Crystal record: AgBiAsCl (R3m)

AgBiAsCl was built from AgBiAsBr (R3m; itself made from AgBiS2 by substitution) by replacing Br by Cl.

Method
GPAW relaxed the cell in PBE+D3(BJ), with GPAW's PBE PAW data sets, plane waves to 500 eV, Gaussian smearing of 0.02 eV, D3(BJ) dispersion. That geometry also served for the hybrid PBE0 (PySCF). A copy was also relaxed with the machine-learned potential PET-OMAD-S+D3(BJ).

Computing times, on virtual CPUs of a shared server
Method | k-points | One run
PBE+D3(BJ) (GPAW) | 8×8×8 | 2.4 min on 2 CPUs
r2SCAN+D3(BJ) (GPAW) | 8×8×8 | 8.4 min on 2 CPUs
PBE0 (PySCF) | 4×4×4 | not given
PET-OMAD-S+D3(BJ) | n/a | under 1 s on 1 CPU
One run is the wall time to compute the 4-atom cell from scratch, at fixed geometry with those k-points, plus any analysis of its bands, orbitals and charges, which differs between methods.

The PBE0 k-mesh misses a band edge, which was reached by a step of 0.42 eV along the PBE+D3(BJ) bands. Spin-orbit coupling is left out of the properties listed below, though the crystal holds Bi.

Properties
Method | Band gap (eV) | Formation energy (eV/atom) | Volume per atom (Å³) | Bulk modulus (GPa)
PBE+D3(BJ) | 0.45 | −0.261 | 24.37 | n/a
PBE0 | 1.57 | n/a | n/a | n/a
PET-OMAD-S+D3(BJ) | n/a | −0.233 | 22.87 | 56

In PBE+D3(BJ) the gap is indirect.

Stability
At 0 K, PBE+D3(BJ) finds no imaginary vibration at the zone centre.

Structure
data_AgBiAsCl
_symmetry_space_group_name_H-M 'R3m'
_symmetry_Int_Tables_number 160
_cell_length_a 4.004
_cell_length_b 4.004
_cell_length_c 21.064
_cell_angle_alpha 90
_cell_angle_beta 90
_cell_angle_gamma 120
loop_
_atom_site_label
_atom_site_fract_x
_atom_site_fract_y
_atom_site_fract_z
As1 0 0 0.7541
Cl1 0 0 0.2338
Ag1 0 0 0.5002
Bi1 0 0 0.0119